Relaxed structures: Mg2ScPd3

In Mg2ScPd3, every Mg atom was replaced by Al or Zn. Each began in the structure of Mg2ScPd3, and the atoms and the lattice relaxed within its symmetry.

Mg2ScPd3 (P4/mmm), relaxed in PBEsol (our DFT code):
{"group": "P4/mmm", "cell": {"a": 3.223, "c": 9.368}, "sites": [["Mg", "2g", 0, 0, 0.3382], ["Pd", "1d", 0.5, 0.5, 0.5], ["Pd", "2h", 0.5, 0.5, 0.1687], ["Sc", "1a", 0, 0, 0]]}

Mg2ScPd3 (P4/mmm), relaxed in WC (GPAW):
{"group": "P4/mmm", "cell": {"a": 3.23, "c": 9.377}, "sites": [["Mg", "2g", 0, 0, 0.3382], ["Pd", "1d", 0.5, 0.5, 0.5], ["Pd", "2h", 0.5, 0.5, 0.1686], ["Sc", "1a", 0, 0, 0]]}

Mg2ScPd3 (P4/mmm), relaxed in r2SCAN+SOC (our DFT code):
{"group": "P4/mmm", "cell": {"a": 3.239, "c": 9.435}, "sites": [["Mg", "2g", 0, 0, 0.3389], ["Pd", "1d", 0.5, 0.5, 0.5], ["Pd", "2h", 0.5, 0.5, 0.17], ["Sc", "1a", 0, 0, 0]]}

Al2ScPd3 (P4/mmm), relaxed in PBEsol (our DFT code):
{"group": "P4/mmm", "cell": {"a": 3.049, "c": 9.768}, "sites": [["Al", "2g", 0, 0, 0.343], ["Pd", "1d", 0.5, 0.5, 0.5], ["Pd", "2h", 0.5, 0.5, 0.1954], ["Sc", "1a", 0, 0, 0]]}

Al2ScPd3 (P4/mmm), relaxed in WC (GPAW):
{"group": "P4/mmm", "cell": {"a": 3.058, "c": 9.78}, "sites": [["Al", "2g", 0, 0, 0.3426], ["Pd", "1d", 0.5, 0.5, 0.5], ["Pd", "2h", 0.5, 0.5, 0.1947], ["Sc", "1a", 0, 0, 0]]}

Al2ScPd3 (P4/mmm), relaxed in BEEF-vdW (VASP):
{"group": "P4/mmm", "cell": {"a": 3.104, "c": 9.902}, "sites": [["Al", "2g", 0, 0, 0.3429], ["Pd", "1d", 0.5, 0.5, 0.5], ["Pd", "2h", 0.5, 0.5, 0.1948], ["Sc", "1a", 0, 0, 0]]}

Al2ScPd3 (P4/mmm), relaxed in r2SCAN+SOC (our DFT code):
{"group": "P4/mmm", "cell": {"a": 3.061, "c": 9.826}, "sites": [["Al", "2g", 0, 0, 0.3434], ["Pd", "1d", 0.5, 0.5, 0.5], ["Pd", "2h", 0.5, 0.5, 0.1968], ["Sc", "1a", 0, 0, 0]]}

Zn2ScPd3 (P4/mmm), relaxed in WC (GPAW):
{"group": "P4/mmm", "cell": {"a": 3.232, "c": 8.617}, "sites": [["Pd", "1d", 0.5, 0.5, 0.5], ["Pd", "2h", 0.5, 0.5, 0.1776], ["Sc", "1a", 0, 0, 0], ["Zn", "2g", 0, 0, 0.3433]]}

Zn2ScPd3 (P4/mmm), relaxed in r2SCAN+SOC (our DFT code):
{"group": "P4/mmm", "cell": {"a": 3.245, "c": 8.671}, "sites": [["Pd", "1d", 0.5, 0.5, 0.5], ["Pd", "2h", 0.5, 0.5, 0.1783], ["Sc", "1a", 0, 0, 0], ["Zn", "2g", 0, 0, 0.3439]]}

Zn2ScPd3 (P4/mmm), held on the lattice of Mg2ScPd3, relaxed in r2SCAN (our DFT code):
{"group": "P4/mmm", "cell": {"a": 3.241, "c": 9.422}, "sites": [["Pd", "1d", 0.5, 0.5, 0.5], ["Pd", "2h", 0.5, 0.5, 0.1815], ["Sc", "1a", 0, 0, 0], ["Zn", "2g", 0, 0, 0.3439]]}

Zn2ScPd3 (P4/mmm), held on the lattice of Mg2ScPd3, relaxed in PBEsol (our DFT code):
{"group": "P4/mmm", "cell": {"a": 3.224, "c": 9.362}, "sites": [["Pd", "1d", 0.5, 0.5, 0.5], ["Pd", "2h", 0.5, 0.5, 0.1811], ["Sc", "1a", 0, 0, 0], ["Zn", "2g", 0, 0, 0.3436]]}

Zn2ScPd3 (P4/mmm), held on the lattice of Mg2ScPd3, relaxed in WC (GPAW):
{"group": "P4/mmm", "cell": {"a": 3.23, "c": 9.377}, "sites": [["Pd", "1d", 0.5, 0.5, 0.5], ["Pd", "2h", 0.5, 0.5, 0.1808], ["Sc", "1a", 0, 0, 0], ["Zn", "2g", 0, 0, 0.3434]]}

Zn2ScPd3 (P4/mmm), held on the lattice of Mg2ScPd3, relaxed in BEEF-vdW (VASP):
{"group": "P4/mmm", "cell": {"a": 3.287, "c": 9.568}, "sites": [["Pd", "1d", 0.5, 0.5, 0.5], ["Pd", "2h", 0.5, 0.5, 0.1764], ["Sc", "1a", 0, 0, 0], ["Zn", "2g", 0, 0, 0.3414]]}

Zn2ScPd3 (P4/mmm), held on the lattice of Mg2ScPd3, relaxed in r2SCAN+SOC (our DFT code):
{"group": "P4/mmm", "cell": {"a": 3.239, "c": 9.435}, "sites": [["Pd", "1d", 0.5, 0.5, 0.5], ["Pd", "2h", 0.5, 0.5, 0.1817], ["Sc", "1a", 0, 0, 0], ["Zn", "2g", 0, 0, 0.3437]]}
